Orthorhombic BaCaZn2Bi4 from first principles

BaCaZn2Bi4 was derived from BaMgBi2 (P4/nmm) by replacing 50% of the Ba by Ca in an ordered pattern, then replacing Mg by Cd, then replacing Cd by Zn.

Structure relaxed by PBEsol in the program VASP. Relaxed separately: the machine-learned potential PET-OMAD-S.

Computing times, on virtual CPUs of a shared AMD EPYC server
Method | k-points | One run
PBEsol (VASP) | 5×5×5 | 4.3 min on 12 CPUs
HSE06 (VASP) | 3×3×3 | 45 min on 16 CPUs
PET-OMAD-S | n/a | under 1 s on 1 CPU
One run is the wall time to compute the 16-atom cell from scratch, at fixed geometry with those k-points, plus any analysis of its bands, orbitals and charges, which differs between methods.

Property | PBEsol | PET-OMAD-S
Formation energy (eV/atom) | −0.440 | −0.445
Volume per atom (Å³) | 28.25 | 28.56

It has no band gap in PBEsol.

At 0 K, PET-OMAD-S finds a vibration that is very soft or unstable.

data_BaCaZn2Bi4
_symmetry_space_group_name_H-M 'Imma'
_symmetry_Int_Tables_number 74
_cell_length_a 6.585
_cell_length_b 6.611
_cell_length_c 20.765
_cell_angle_alpha 90
_cell_angle_beta 90
_cell_angle_gamma 90
loop_
_atom_site_label
_atom_site_fract_x
_atom_site_fract_y
_atom_site_fract_z
Zn1 0.25 0.0139 0.75
Ca1 0 0.25 0.6255
Ba1 0 0.25 0.129
Bi1 0.2622 0 0
Bi2 0 0.25 0.3276
Bi3 0 0.75 0.1654